Relaxed structures: CsRbZrCl6

One point defect at a time was put into CsRbZrCl6: Rb vacancy; Cs vacancy; Li interstitial. The perfect cell has 36 atoms. Its lattice was held, and the atoms relaxed.

CsRbZrCl6 (F-43m), relaxed in PBE (GPAW):
{"group": "F-43m", "cell": {"a": 10.575}, "sites": [["Cl", "24f", 0, 0, 0.2346], ["Cs", "4c", 0.25, 0.25, 0.25], ["Rb", "4d", 0.25, 0.25, 0.75], ["Zr", "4a", 0, 0, 0]]}

A neutral Rb vacancy in CsRbZrCl6 (F-43m), 36-atom cell, spin-polarized, relaxed in PBE (GPAW):
{"group": "P-43m", "cell": {"a": 10.575}, "sites": [["Cl", "12i", 0.0179, 0.2563, 0.2563], ["Cl", "12i", 0.2531, 0.2531, 0.4867], ["Cs", "1b", 0.5, 0.5, 0.5], ["Cs", "3d", 0, 0, 0.5], ["Rb", "3c", 0, 0.5, 0.5], ["Zr", "4e", 0.2503, 0.2503, 0.2503]]}

A neutral Cs vacancy in CsRbZrCl6 (F-43m), 36-atom cell, spin-polarized, relaxed in PBE (GPAW):
{"group": "P-43m", "cell": {"a": 10.575}, "sites": [["Cl", "12i", 0.016, 0.2491, 0.2491], ["Cl", "12i", 0.2478, 0.2478, 0.485], ["Cs", "3d", 0, 0, 0.5], ["Rb", "1a", 0, 0, 0], ["Rb", "3c", 0, 0.5, 0.5], ["Zr", "4e", 0.2528, 0.2528, 0.2528]]}

A neutral Li interstitial in CsRbZrCl6 (F-43m), 36-atom cell, spin-polarized, relaxed in PBE (GPAW):
{"group": "P-43m", "cell": {"a": 10.575}, "sites": [["Cl", "6f", 0, 0, 0.2352], ["Cl", "6g", 0.2423, 0.5, 0.5], ["Cl", "12h", 0, 0.2653, 0.5], ["Cs", "4e", 0.2472, 0.2472, 0.2472], ["Li", "1b", 0.5, 0.5, 0.5], ["Rb", "4e", 0.2442, 0.2442, 0.7558], ["Zr", "1a", 0, 0, 0], ["Zr", "3c", 0, 0.5, 0.5]]}
